Relaxed structures from a DFT study of interstitial Al in ZnTe (F-43m)

They can include metastable forms and reference structures, such as a clean host or a free molecule. Learned potentials proposed many of the starting structures, and made any amorphous part.

A periodic cell (AlTe64Zn64, charge -1), relaxed in r2SCAN+rVV10:
129
Lattice="-12.1628 0 12.1628 0 12.1628 12.1628 -12.1628 12.1628 0" pbc="T T T"
Zn -3.05 3.002 0.059
Zn -6.108 9.12 3.028
Zn -9.148 12.149 3.011
Zn -3.186 6.164 3.193
Zn -12.217 15.053 3.187
Te -7.621 7.584 4.539
Te -10.656 10.621 4.538
Te -4.635 4.517 4.596
Te -13.77 13.523 4.61
Zn -6.097 6.075 6.058
Zn -0.035 6.066 6.065
Zn -9.131 9.118 6.053
Zn -3.051 9.129 6.086
Zn -12.178 12.096 6.099
Zn -6.094 12.161 6.066
Zn -15.234 15.153 6.065
Zn -9.121 15.184 6.086
Te -7.56 4.516 7.521
Te -10.643 7.603 7.58
Te -4.58 7.593 7.582
Te -13.713 10.591 7.58
Te -7.609 10.632 7.582
Te -16.747 13.623 7.576
Te -10.665 13.66 7.577
Te -13.719 16.693 7.573
Zn -8.963 6.16 8.972
Zn -12.094 2.993 9.109
Zn -3.075 6.05 9.09
Zn -15.277 6.233 9.05
Zn -12.187 9.113 9.111
Zn -6.075 9.131 9.111
Zn -0.013 9.086 9.092
Zn -15.216 12.122 9.1
Zn -9.134 12.162 9.091
Zn -3.036 12.158 9.127
Zn -18.259 15.152 9.09
Zn -12.19 15.185 9.092
Zn -9.144 18.219 9.092
Te -10.242 4.387 10.356
Te -7.593 7.627 10.631
Te -13.719 7.655 10.607
Te -16.739 10.594 10.607
Te -4.564 10.638 10.636
Te -10.661 10.654 10.593
Te -19.713 13.522 10.555
Te -13.709 13.663 10.614
Te -7.606 13.668 10.623
Te -16.754 16.692 10.607
Te -10.662 16.695 10.618
Te -13.713 19.733 10.612
Zn -13.462 4.854 10.83
Zn -6.097 6.067 12.128
Zn -15.215 9.116 12.138
Zn -9.2 9.107 12.143
Zn -3.07 9.085 12.149
Zn -18.22 12.097 12.143
Zn -12.19 12.142 12.134
Zn -21.136 15.049 12.113
Zn -15.233 15.183 12.135
Zn -9.147 15.173 12.142
Zn -12.188 18.222 12.129
Zn -9.127 21.253 12.14
Zn -6.143 12.103 12.16
Zn -6.09 18.232 12.161
Zn -12.15 24.273 12.17
Al -11.711 5.026 12.611
Te -10.846 7.624 13.475
Te -19.726 16.651 13.627
Te -16.746 7.604 13.678
Te -19.784 10.623 13.665
Te -7.637 10.572 13.664
Te -13.731 10.656 13.665
Te -10.658 13.648 13.665
Te -4.624 13.616 13.664
Te -22.824 13.67 13.665
Te -16.746 13.661 13.661
Te -13.7 16.695 13.656
Te -7.619 16.696 13.662
Te -16.75 19.736 13.67
Te -10.662 19.737 13.659
Te -13.703 22.763 13.667
Te -13.965 4.393 14.073
Zn -9.993 5.185 14.332
Zn -12.179 9.109 15.121
Zn -9.146 12.098 15.175
Zn -3.114 12.082 15.175
Zn -15.233 12.165 15.193
Zn -18.238 15.187 15.206
Zn -12.181 15.173 15.175
Zn -6.111 15.166 15.188
Zn -15.226 18.217 15.176
Zn -9.141 18.22 15.181
Zn -12.181 21.252 15.196
Zn -18.371 21.147 15.253
Te -19.987 19.553 16.499
Te -13.691 7.629 16.73
Te -16.741 10.632 16.715
Te -10.659 10.572 16.686
Te -7.629 13.633 16.691
Te -19.781 13.663 16.706
Te -13.699 13.671 16.719
Te -16.734 16.714 16.726
Te -10.661 16.697 16.703
Te -13.7 19.73 16.713
Te -16.799 22.727 16.677
Te -22.862 16.651 16.761
Zn -18.392 18.293 18.091
Zn -21.236 21.145 18.115
Zn -12.166 12.102 18.18
Zn -6.107 12.114 18.214
Zn -15.211 15.206 18.248
Zn -9.133 15.168 18.208
Zn -12.158 18.233 18.236
Zn -15.244 21.273 18.208
Te -10.655 13.613 19.694
Te -19.761 16.712 19.748
Te -22.818 19.737 19.735
Te -16.831 19.751 19.654
Te -19.807 22.725 19.683
Te -13.689 10.638 19.76
Te -16.725 13.671 19.762
Te -13.684 16.73 19.797
Zn -9.142 12.082 21.205
Zn -18.275 21.276 21.241
Zn -18.242 15.205 21.275
Te -13.665 13.653 22.82
Te -16.693 16.729 22.799
Te -19.772 19.731 22.782
Te -22.817 22.763 22.78

A periodic cell (AlTe64Zn64, atomic moments summing to 0.5 μB), relaxed in r2SCAN+rVV10:
129
Lattice="-12.1628 0 12.1628 0 12.1628 12.1628 -12.1628 12.1628 0" pbc="T T T"
Zn -0.009 0.014 0.009
Zn -6.085 6.05 0.056
Zn -9.183 9.14 0.087
Zn -3.033 0.013 3.034
Zn -6.078 3.035 3.045
Zn -9.126 6.079 3.047
Zn -3.043 6.083 3.041
Zn -12.163 9.134 3.039
Zn -6.089 9.126 3.042
Zn -9.128 12.178 3.049
Te -4.561 4.56 4.56
Te -7.605 7.601 4.561
Te -10.64 10.648 4.563
Te -13.678 13.691 4.557
Zn -6.037 0.036 6.04
Zn -15.115 9.139 6.019
Zn -9.119 3.034 6.086
Zn -3.046 3.034 6.077
Zn -0.058 6.048 6.084
Zn -12.153 6.078 6.076
Zn -6.084 6.083 6.079
Zn -9.123 9.128 6.079
Zn -3.046 9.126 6.085
Zn -12.154 12.18 6.075
Zn -6.086 12.17 6.083
Zn -9.135 15.206 6.069
Te -7.603 4.561 7.601
Te -10.641 7.602 7.598
Te -4.564 7.601 7.602
Te -7.601 10.646 7.601
Te -13.666 10.654 7.592
Te -16.718 13.685 7.6
Te -10.636 13.687 7.598
Te -13.71 16.697 7.61
Zn -12.157 3.034 9.124
Zn -6.091 3.031 9.114
Zn -15.147 6.049 9.117
Zn -9.124 6.082 9.121
Zn -3.053 6.078 9.122
Zn -12.162 9.125 9.114
Zn -6.081 9.128 9.121
Zn -15.218 12.144 9.109
Zn -9.12 12.169 9.118
Zn -3.054 12.182 9.127
Zn -12.187 15.179 9.116
Zn -9.168 0.035 9.168
Zn -0.092 9.143 9.183
Zn -9.206 18.243 9.203
Te -10.642 4.559 10.642
Te -13.677 7.601 10.639
Te -7.601 7.602 10.639
Te -16.739 10.617 10.625
Te -10.639 10.642 10.636
Te -4.564 10.65 10.64
Te -19.766 13.683 10.646
Te -13.696 13.655 10.637
Te -7.6 13.691 10.634
Te -16.73 16.708 10.634
Te -10.681 16.68 10.673
Te -13.718 19.749 10.671
Zn -6.08 6.077 12.149
Zn -18.255 12.143 12.146
Zn -9.125 3.032 12.155
Zn -15.206 3.056 12.16
Zn -12.16 6.084 12.159
Zn -15.212 9.114 12.153
Zn -9.118 9.127 12.159
Zn -3.04 9.134 12.162
Zn -12.169 12.149 12.159
Zn -6.078 12.182 12.151
Zn -15.211 15.186 12.152
Zn -9.125 15.181 12.181
Zn -12.184 18.238 12.178
Te -16.696 19.75 13.647
Te -13.681 4.568 13.684
Te -16.726 7.602 13.689
Te -10.64 7.601 13.676
Te -13.686 10.626 13.68
Te -19.772 10.654 13.699
Te -7.594 10.656 13.665
Te -22.807 13.69 13.688
Te -16.727 13.656 13.667
Te -10.647 13.657 13.689
Te -4.557 13.691 13.679
Te -19.756 16.697 13.654
Te -13.688 16.691 13.679
Te -7.613 16.696 13.706
Te -10.674 19.748 13.713
Te -13.683 22.809 13.684
Zn -9.119 6.047 15.146
Zn -6.018 9.144 15.113
Zn -12.157 3.058 15.207
Zn -12.161 9.115 15.204
Zn -15.206 12.153 15.197
Zn -9.114 12.152 15.211
Zn -18.248 15.18 15.176
Zn -12.161 15.19 15.205
Zn -15.189 18.241 15.181
Te -19.705 19.749 16.563
Te -13.69 7.601 16.725
Te -16.729 10.642 16.726
Te -10.636 10.625 16.73
Te -19.768 13.689 16.729
Te -13.675 13.658 16.72
Te -7.6 13.684 16.718
Te -22.802 16.744 16.727
Te -16.692 16.68 16.683
Te -10.64 16.709 16.725
Te -13.651 19.747 16.69
Te -16.705 22.798 16.708
Zn -15.185 15.185 18.239
Zn -18.165 18.238 18.163
Zn -21.287 21.275 18.239
Zn -12.156 12.148 18.252
Te -16.57 19.75 19.706
Al -19.78 19.876 19.748
Te -13.704 10.656 19.772
Te -16.731 13.693 19.765
Te -10.648 13.683 19.766
Te -19.767 16.728 19.764
Te -13.658 16.697 19.752
Te -22.966 19.75 19.821
Te -19.764 22.968 19.766
Zn -18.231 15.212 21.297
Zn -18.255 21.256 21.278
Te -13.687 13.69 22.808
Te -16.724 16.744 22.805
Te -22.825 22.797 22.825
Te -19.823 19.75 22.96

A periodic cell (AlTe64Zn64, charge +2, atomic moments summing to 0.6 μB), relaxed in r2SCAN+rVV10:
129
Lattice="-12.1628 0 12.1628 0 12.1628 12.1628 -12.1628 12.1628 0" pbc="T T T"
Zn -3.053 3.05 0.013
Zn -0.035 3.078 3.065
Zn -3.049 6.096 3.078
Al -6.16 9.213 3.115
Te -4.557 4.542 4.558
Te -7.623 7.533 4.583
Te -10.673 10.633 4.555
Te -13.69 13.68 4.564
Zn -7.806 10.725 4.763
Zn -6.078 0.002 6.077
Zn -6.022 6.019 6.131
Zn -2.972 9.074 6.124
Zn -12.195 12.204 6.122
Zn -15.195 15.199 6.097
Zn -9.153 15.236 6.11
Zn -12.151 18.238 6.097
Zn -9.239 9.016 6.193
Te -7.607 4.556 7.608
Te -4.539 7.588 7.605
Te -13.689 10.643 7.599
Te -7.6 10.631 7.633
Te -16.723 13.684 7.598
Te -10.645 13.69 7.606
Te -13.677 16.72 7.601
Te -10.717 7.545 7.676
Zn -12.161 3.041 9.121
Zn -15.218 6.098 9.131
Zn -15.193 12.185 9.11
Zn -3.03 12.152 9.146
Zn -18.226 15.209 9.119
Zn -12.169 15.214 9.13
Zn -15.18 18.225 9.135
Zn -9.136 18.237 9.111
Zn -12.165 21.272 9.117
Zn -9.105 6.06 9.156
Zn -12.214 9.149 9.172
Zn -6.03 9.069 9.158
Zn -9.164 12.202 9.156
Zn -6.107 15.244 9.159
Te -16.719 10.644 10.618
Te -4.562 10.639 10.649
Te -19.776 13.698 10.631
Te -13.678 13.684 10.638
Te -16.717 16.725 10.641
Te -10.641 16.721 10.639
Te -13.682 19.761 10.642
Te -10.659 4.567 10.654
Te -13.718 7.609 10.678
Te -7.597 7.6 10.65
Te -10.639 10.64 10.65
Te -7.602 13.678 10.65
Zn -18.184 12.226 12.084
Zn -0.026 12.151 12.147
Zn -15.183 15.221 12.141
Zn -12.175 18.227 12.14
Zn -9.17 21.239 12.088
Zn -9.114 3.066 12.153
Zn -12.171 6.099 12.178
Zn -9.116 9.127 12.174
Zn -15.217 9.172 12.175
Zn -12.15 12.184 12.151
Zn -6.086 12.159 12.176
Zn -9.137 15.198 12.154
Zn -18.225 18.245 12.164
Zn -6.119 18.262 12.172
Zn -15.205 21.269 12.161
Te -19.779 10.666 13.598
Te -13.709 4.587 13.693
Te -10.639 7.604 13.684
Te -16.78 7.662 13.742
Te -13.658 10.644 13.677
Te -7.601 10.641 13.685
Te -22.858 13.729 13.652
Te -16.708 13.692 13.669
Te -10.639 13.683 13.683
Te -4.562 13.681 13.684
Te -19.763 16.73 13.682
Te -13.682 16.726 13.675
Te -7.598 16.706 13.679
Te -16.723 19.764 13.684
Te -10.645 19.753 13.662
Te -13.689 22.802 13.682
Zn -21.344 12.248 15.118
Zn -15.124 12.225 15.144
Zn -9.174 18.181 15.144
Zn -9.117 6.095 15.205
Zn -12.139 9.13 15.206
Zn -6.082 9.124 15.203
Zn -9.12 12.162 15.201
Zn -3.052 12.161 15.207
Zn -18.201 15.243 15.157
Zn -12.163 15.207 15.184
Zn -6.087 15.183 15.207
Zn -15.205 18.243 15.186
Zn -12.202 21.232 15.15
Te -13.66 7.598 16.721
Te -10.637 10.645 16.725
Te -16.642 10.664 16.735
Te -19.757 13.707 16.719
Te -13.672 13.696 16.736
Te -7.604 13.679 16.726
Te -22.802 16.73 16.723
Te -16.725 16.73 16.722
Te -10.649 16.717 16.728
Te -19.765 19.767 16.722
Te -13.691 19.763 16.72
Te -16.724 22.805 16.723
Zn -9.12 9.123 18.24
Zn -12.145 12.165 18.24
Zn -15.196 15.229 18.234
Zn -9.118 15.195 18.24
Zn -12.199 18.221 18.226
Zn -18.248 18.261 18.236
Zn -15.215 21.291 18.24
Zn -18.158 12.243 18.305
Te -13.676 10.655 19.77
Te -16.695 13.73 19.817
Te -10.641 13.686 19.764
Te -19.764 16.73 19.76
Te -13.694 16.727 19.782
Te -22.802 19.765 19.763
Te -16.724 19.767 19.763
Te -19.767 22.809 19.758
Zn -9.117 12.166 21.267
Zn -18.249 21.293 21.259
Te -13.691 13.695 22.812
Te -16.733 16.751 22.835
Te -19.761 19.762 22.783
Te -22.815 22.818 22.791

A periodic cell (AlTe27Zn27, charge -1), relaxed in r2SCAN+rVV10:
55
Lattice="9.1221 0 -9.1221 0 9.1221 -9.1221 9.1221 9.1221 0" pbc="T T T"
Te 13.812 13.69 -16.92
Te 16.762 16.715 -16.766
Te 10.651 10.704 -16.711
Zn 12.175 9.188 -15.194
Zn 12.2 15.108 -15.146
Te 16.961 13.656 -13.808
Te 10.666 7.631 -13.696
Te 7.585 10.602 -13.7
Te 13.689 10.72 -13.681
Al 13.692 13.829 -13.673
Te 13.695 16.89 -13.671
Te 10.424 13.688 -13.548
Zn 12.17 6.104 -12.169
Zn 9.076 9.082 -12.167
Zn 15.201 9.19 -12.164
Zn 15.183 15.078 -12.204
Zn 12.053 12.195 -12.057
Te 7.561 7.51 -10.689
Te 13.689 7.639 -10.668
Te 4.541 10.601 -10.657
Te 10.658 4.57 -10.647
Te 10.603 10.555 -10.613
Te 16.726 10.7 -10.646
Te 7.58 13.609 -10.65
Te 10.588 16.712 -10.615
Te 13.56 13.665 -10.431
Zn 6.08 9.08 -9.172
Zn 9.129 0.063 -9.116
Zn 6.054 3.041 -9.075
Zn 9.127 6.094 -9.119
Zn 12.159 9.089 -9.078
Zn 9.126 12.138 -9.118
Zn 2.963 6.112 -9.028
Te 7.596 4.568 -7.594
Te 10.687 7.519 -7.556
Te 4.547 7.631 -7.585
Te 7.633 10.552 -7.64
Te 13.69 10.611 -7.593
Te 10.662 13.62 -7.595
Zn 0.114 6.108 -6.161
Zn 6.197 12.196 -6.186
Zn 3.061 3.014 -6.062
Zn 6.075 6.104 -6.08
Zn 9.165 9.088 -6.083
Zn 15.234 9.104 -6.134
Zn 9.078 3.05 -6.039
Te 4.561 4.558 -4.563
Te 7.568 7.641 -4.559
Te 10.657 10.607 -4.56
Zn 0.066 3.034 -3.068
Zn 6.059 3.005 -3.061
Zn 8.974 6.108 -2.971
Zn 12.106 9.101 -3.012
Zn 6.148 6.113 -0.122
Zn 3.082 3.05 -0.035

A periodic cell (AlTe27Zn27, charge -1), relaxed in r2SCAN+rVV10:
55
Lattice="9.1221 0 -9.1221 0 9.1221 -9.1221 9.1221 9.1221 0" pbc="T T T"
Te 10.647 10.72 -16.691
Te 13.86 13.737 -16.732
Te 16.74 16.769 -16.713
Zn 9.108 6.107 -15.186
Zn 12.147 9.175 -15.198
Te 10.627 7.639 -13.688
Te 7.632 10.666 -13.658
Te 13.676 10.674 -13.672
Te 16.698 13.69 -13.692
Te 13.7 16.849 -13.632
Te 10.6 13.727 -13.487
Zn 15.146 15.199 -12.192
Zn 9.091 9.113 -12.108
Zn 3.052 9.2 -12.081
Zn 15.2 9.155 -12.149
Zn 12.114 12.146 -12.14
Zn 6.087 12.154 -12.132
Zn 9.083 15.214 -12.039
Te 10.688 4.556 -10.805
Te 7.545 7.53 -10.666
Te 13.721 7.565 -10.659
Te 10.664 10.62 -10.643
Te 4.569 10.682 -10.565
Te 16.718 10.679 -10.628
Te 7.631 13.625 -10.596
Te 13.642 13.691 -10.647
Te 10.635 16.771 -10.6
Zn 9.054 5.938 -9.155
Zn 12.241 9.12 -9.165
Zn 9.141 0.076 -9.079
Zn 12.188 3.195 -9.07
Zn 3.023 6.103 -9.102
Zn 6.112 9.115 -9.114
Zn 9.145 12.1 -9.076
Zn 15.123 12.157 -9.12
Zn 6.18 15.207 -9.148
Te 10.248 8.031 -7.971
Te 4.534 7.631 -7.59
Te 7.588 10.623 -7.553
Te 13.666 10.617 -7.594
Te 10.627 13.681 -7.585
Te 7.409 4.534 -7.537
Al 10.762 5.12 -7.449
Zn 6.117 0.065 -6.055
Zn 12.125 6.469 -6.095
Zn 6.092 12.152 -6.112
Zn 12.144 12.151 -6.086
Zn 9.135 3.177 -6.023
Zn 5.991 6.11 -6.04
Zn 9.072 9.13 -5.968
Te 4.552 4.521 -4.556
Te 7.571 7.565 -4.501
Te 10.639 10.627 -4.544
Zn 3.064 6.111 -3.125
Zn 9.111 12.17 -3.086

A periodic cell (AlTe27Zn27, charge +2, atomic moments summing to 0.6 μB), relaxed in r2SCAN+rVV10:
55
Lattice="9.1221 0 -9.1221 0 9.1221 -9.1221 9.1221 9.1221 0" pbc="T T T"
Te 10.615 10.656 -16.769
Te 13.662 13.704 -16.77
Te 16.724 16.746 -16.769
Zn 12.158 9.185 -15.257
Zn 18.202 15.216 -15.255
Zn 15.148 12.23 -15.217
Te 10.696 7.554 -13.787
Te 7.593 10.652 -13.737
Te 13.673 10.66 -13.722
Te 10.628 13.712 -13.728
Te 16.716 13.698 -13.723
Te 13.652 16.734 -13.739
Zn 9.212 9.041 -12.337
Zn 12.164 6.096 -12.159
Zn 15.194 9.164 -12.199
Zn 12.177 12.229 -12.248
Zn 18.22 12.184 -12.197
Zn 15.141 15.201 -12.248
Te 10.62 4.575 -10.691
Te 7.589 7.605 -10.701
Te 13.677 7.629 -10.688
Al 7.644 10.604 -10.709
Te 10.644 10.642 -10.702
Te 4.526 10.655 -10.679
Te 16.71 10.661 -10.688
Te 7.595 13.72 -10.682
Te 13.675 13.692 -10.678
Te 10.626 16.748 -10.675
Zn 18.222 9.159 -9.174
Zn 15.204 12.173 -9.174
Zn 12.156 15.231 -9.2
Zn 12.113 3.092 -9.129
Zn 9.142 6.082 -9.132
Zn 15.159 6.135 -9.126
Zn 5.986 9.084 -9.079
Zn 12.168 9.104 -9.124
Zn 9.183 12.275 -9.088
Te 7.577 4.577 -7.653
Te 4.518 7.579 -7.608
Te 10.627 7.612 -7.634
Te 7.587 10.661 -7.628
Te 13.678 10.662 -7.648
Te 10.685 13.729 -7.604
Zn 9.145 3.115 -6.156
Zn 6.11 6.111 -6.117
Zn 12.145 6.096 -6.13
Zn 9.143 9.121 -6.095
Zn 15.163 9.107 -6.146
Zn 12.164 12.143 -6.111
Te 4.523 4.611 -4.635
Te 7.582 7.635 -4.596
Te 10.627 10.671 -4.594
Zn 5.99 3.143 -3.124
Zn 9.141 6.142 -3.114
Zn 12.128 9.112 -3.11

A periodic cell (AlTe27Zn27, charge +2, atomic moments summing to 0.6 μB), relaxed in r2SCAN+rVV10:
55
Lattice="9.1221 0 -9.1221 0 9.1221 -9.1221 9.1221 9.1221 0" pbc="T T T"
Te 10.713 10.633 -16.72
Te 13.738 13.654 -16.733
Te 16.763 16.671 -16.738
Zn 12.27 15.22 -15.227
Zn 15.171 18.163 -15.169
Zn 9.338 12.293 -15.07
Te 10.682 7.558 -13.695
Te 7.674 10.628 -13.691
Te 13.73 10.624 -13.693
Te 16.753 13.65 -13.699
Te 10.788 13.747 -13.593
Te 13.731 16.688 -13.626
Zn 3.098 9.158 -12.156
Zn 6.196 6.075 -12.148
Zn 9.235 9.074 -12.139
Zn 12.254 12.121 -12.124
Zn 9.149 15.21 -12.134
Te 10.676 4.539 -10.67
Te 13.713 7.571 -10.656
Te 16.77 10.608 -10.679
Te 13.729 13.71 -10.653
Te 10.749 16.683 -10.657
Te 7.669 7.599 -10.622
Te 4.63 10.623 -10.635
Te 10.694 10.634 -10.637
Te 7.663 13.648 -10.643
Zn 9.24 6.103 -9.151
Zn 15.184 12.183 -9.19
Zn 9.227 18.153 -9.199
Zn 3.102 6.071 -9.068
Zn 6.149 9.133 -9.101
Zn 12.191 9.076 -9.149
Zn 9.163 12.141 -9.107
Te 7.671 4.536 -7.585
Te 4.631 7.586 -7.596
Te 10.705 7.579 -7.582
Te 7.66 10.621 -7.593
Te 13.7 10.62 -7.604
Te 10.682 13.657 -7.609
Al 7.779 1.568 -7.516
Zn 3.049 3.049 -6.057
Zn 0.062 6.032 -6.066
Zn 9.17 9.115 -6.087
Zn 6.138 12.136 -6.098
Zn 6.095 6.091 -6.019
Zn 3.114 9.053 -6.037
Te 4.585 4.537 -4.563
Te 7.667 7.575 -4.564
Te 10.683 10.614 -4.565
Zn 0.061 3.048 -3.087
Zn 6.087 9.066 -3.078
Zn 6.092 3.082 -3.019
Zn 3.08 6.065 -3.042
Zn 3.119 3.086 -0.067
Zn 6.091 6.038 -0.051

A periodic cell (AlTe27Zn27, charge +2, atomic moments summing to 0.5 μB), relaxed in r2SCAN+rVV10:
55
Lattice="9.1221 0 -9.1221 0 9.1221 -9.1221 9.1221 9.1221 0" pbc="T T T"
Te 10.684 10.635 -16.72
Te 13.701 13.665 -16.74
Te 16.722 16.691 -16.725
Zn 9.139 6.091 -15.187
Zn 12.159 9.101 -15.174
Te 10.648 7.586 -13.676
Te 13.699 10.624 -13.699
Te 10.603 13.632 -13.724
Te 16.738 13.664 -13.702
Te 13.725 16.749 -13.727
Te 7.605 10.636 -13.643
Zn 9.139 3.061 -12.163
Zn 6.203 6.09 -12.165
Zn 9.151 9.104 -12.166
Zn 15.178 9.101 -12.157
Zn 12.167 12.048 -12.159
Al 12.164 15.213 -12.159
Te 10.648 4.556 -10.651
Te 13.674 7.585 -10.652
Te 16.718 10.634 -10.682
Te 7.618 7.621 -10.624
Te 10.627 10.625 -10.626
Te 4.582 10.65 -10.622
Te 13.725 13.633 -10.604
Te 7.589 13.664 -10.624
Te 10.597 16.754 -10.599
Zn 9.153 6.085 -9.15
Zn 12.164 3.064 -9.141
Zn 15.187 6.091 -9.141
Zn 6.094 9.137 -9.109
Zn 12.17 9.102 -9.149
Zn 9.12 12.163 -9.115
Zn 9 0.116 -9.002
Zn 6.198 2.921 -9.005
Zn 3.04 6.088 -9.004
Te 7.603 4.612 -7.603
Te 4.58 7.62 -7.585
Te 10.625 7.62 -7.619
Te 7.603 10.647 -7.601
Te 13.644 10.636 -7.606
Te 10.625 13.665 -7.588
Zn 6.2 0.113 -6.201
Zn 9.006 2.923 -6.197
Zn 12.167 6.089 -6.201
Zn 3.041 3.063 -6.063
Zn 6.056 6.084 -6.052
Zn 9.114 9.136 -6.09
Zn 6.086 12.163 -6.085
Te 4.556 4.555 -4.556
Te 7.587 7.619 -4.579
Te 10.624 10.651 -4.581
Zn 3.043 0.115 -3.04
Zn 6.066 3.064 -3.038
Zn 3.041 6.075 -3.042
Zn 9.005 6.088 -3.037

A periodic cell (AlTe27Zn27, charge +3), relaxed in HSE06:
55
Lattice="9.1221 0 -9.1221 0 9.1221 -9.1221 9.1221 9.1221 0" pbc="T T T"
Te 10.7 10.634 -16.717
Te 13.704 13.656 -16.738
Te 16.721 16.665 -16.725
Zn 12.165 9.086 -15.162
Te 10.649 7.58 -13.675
Te 13.705 10.621 -13.707
Te 10.642 13.671 -13.688
Te 16.735 13.658 -13.705
Te 13.672 16.711 -13.672
Te 7.609 10.634 -13.624
Zn 6.256 6.095 -12.162
Zn 9.163 9.087 -12.158
Zn 12.169 11.995 -12.159
Al 12.16 15.199 -12.162
Te 13.674 7.576 -10.655
Te 16.714 10.633 -10.7
Te 10.654 16.712 -10.653
Te 10.644 4.553 -10.648
Te 7.619 7.625 -10.613
Te 10.622 10.622 -10.621
Te 4.589 10.653 -10.613
Te 7.593 13.657 -10.623
Te 13.685 13.678 -10.642
Zn 9.161 6.087 -9.16
Zn 12.163 9.084 -9.163
Zn 6.099 9.144 -9.103
Zn 9.117 12.16 -9.111
Zn 6.239 2.888 -8.961
Zn 8.946 0.181 -8.945
Zn 3.043 6.095 -8.949
Te 7.603 4.617 -7.602
Te 4.59 7.625 -7.583
Te 10.615 7.622 -7.62
Te 7.603 10.648 -7.6
Te 13.623 10.632 -7.61
Te 10.623 13.66 -7.59
Zn 6.255 0.181 -6.254
Zn 12.168 6.093 -6.255
Zn 8.971 2.894 -6.231
Zn 3.034 3.076 -6.051
Zn 0.03 6.078 -6.051
Zn 9.11 9.141 -6.096
Zn 6.09 12.16 -6.089
Zn 6.046 6.087 -6.044
Te 4.559 4.554 -4.559
Te 7.585 7.623 -4.59
Te 10.615 10.653 -4.589
Zn 3.043 0.181 -3.039
Zn 0.027 3.074 -3.05
Zn 6.054 3.075 -3.03
Zn 3.04 6.069 -3.042
Zn 8.955 6.093 -3.04
Zn 6.043 9.085 -3.043
Zn 3.048 3.075 -0.03
Zn 6.052 6.076 -0.032

A periodic cell (AlTe27Zn27, charge +2, net moment 1 μB), relaxed in HSE06:
55
Lattice="9.1221 0 -9.1221 0 9.1221 -9.1221 9.1221 9.1221 0" pbc="T T T"
Te 10.668 10.559 -16.777
Te 13.736 13.631 -16.783
Te 16.765 16.66 -16.775
Zn 15.238 18.198 -15.276
Zn 9.158 12.136 -15.231
Zn 12.192 15.154 -15.239
Zn 12.076 8.948 -15.113
Te 7.639 10.581 -13.766
Te 13.728 16.667 -13.757
Te 13.733 10.557 -13.712
Te 10.694 13.619 -13.741
Te 16.787 13.68 -13.66
Te 10.584 7.486 -13.63
Zn 12.174 18.15 -12.264
Zn 9.12 9.137 -12.172
Zn 12.185 12.133 -12.205
Zn 9.175 15.138 -12.224
Zn 15.191 15.184 -12.184
Te 10.614 4.559 -10.717
Te 13.725 7.538 -10.688
Te 4.589 10.606 -10.75
Te 10.713 10.575 -10.692
Te 16.767 10.576 -10.688
Te 7.658 13.62 -10.706
Te 13.733 13.604 -10.69
Te 10.69 16.651 -10.712
Te 7.585 7.595 -10.63
Zn 12.226 9.073 -9.165
Zn 9.226 12.148 -9.227
Zn 15.238 12.088 -9.165
Zn 12.172 15.105 -9.223
Zn 6.167 15.165 -9.211
Zn 9.148 18.135 -9.215
Zn 9.137 6.056 -9.117
Al 6.054 9.152 -9.111
Te 7.636 4.478 -7.659
Te 10.707 7.542 -7.66
Te 4.586 7.505 -7.638
Te 7.697 10.598 -7.645
Te 13.722 10.586 -7.65
Te 10.683 13.631 -7.642
Zn 4.39 10.649 -7.441
Zn 6.174 5.984 -6.1
Zn 9.22 9.026 -6.103
Zn 12.213 12.106 -6.146
Zn 6.209 12.195 -6.061
Zn 9.144 15.146 -6.15
Te 4.59 4.502 -4.621
Te 7.664 7.531 -4.622
Te 10.685 10.603 -4.612
Zn 6.176 3.03 -3.154
Zn 3.108 6.021 -3.071
Zn 6.176 9.011 -3.064
Zn 9.157 12.084 -3.08
Zn 3.012 3.079 -0.13

A periodic cell (AlTe27Zn27, charge +1), relaxed in HSE06:
55
Lattice="9.1221 0 -9.1221 0 9.1221 -9.1221 9.1221 9.1221 0" pbc="T T T"
Te 10.665 10.557 -16.776
Te 13.738 13.642 -16.793
Te 16.764 16.66 -16.779
Zn 15.237 18.19 -15.269
Zn 9.17 12.115 -15.246
Zn 12.203 15.145 -15.249
Te 7.654 10.569 -13.765
Te 13.733 16.651 -13.751
Te 13.725 10.553 -13.71
Te 10.692 13.617 -13.741
Te 16.76 13.681 -13.667
Te 10.584 7.51 -13.636
Zn 12.182 18.151 -12.273
Zn 12.199 12.116 -12.215
Zn 9.177 15.15 -12.222
Zn 6.11 6.095 -12.147
Zn 9.086 9.096 -12.135
Te 4.61 10.61 -10.84
Te 10.609 4.566 -10.692
Te 13.73 7.538 -10.692
Te 10.714 10.569 -10.705
Te 16.768 10.577 -10.694
Te 7.662 13.614 -10.713
Te 13.738 13.601 -10.705
Te 10.701 16.653 -10.704
Te 7.497 7.686 -10.545
Zn 9.098 6.098 -9.152
Zn 12.222 9.068 -9.165
Zn 9.251 12.145 -9.233
Zn 15.243 12.095 -9.169
Zn 12.175 15.076 -9.217
Zn 6.161 15.16 -9.208
Zn 9.155 18.154 -9.203
Al 5.898 9.282 -8.948
Te 7.657 4.475 -7.664
Te 10.705 7.53 -7.659
Te 7.79 10.603 -7.659
Te 13.722 10.585 -7.65
Te 4.58 7.388 -7.621
Te 10.677 13.629 -7.63
Zn 4.436 10.671 -7.495
Zn 6.176 5.948 -6.096
Zn 9.23 9.026 -6.106
Zn 6.225 12.149 -6.098
Zn 12.208 12.105 -6.133
Zn 9.141 15.151 -6.129
Zn 3.003 8.924 -6.045
Te 4.579 4.508 -4.606
Te 7.657 7.529 -4.627
Te 10.674 10.604 -4.601
Zn 6.186 3.026 -3.18
Zn 3.079 6.032 -3.067
Zn 6.159 9.031 -3.078
Zn 9.151 12.113 -3.079
Zn 3.045 3.037 -0.159
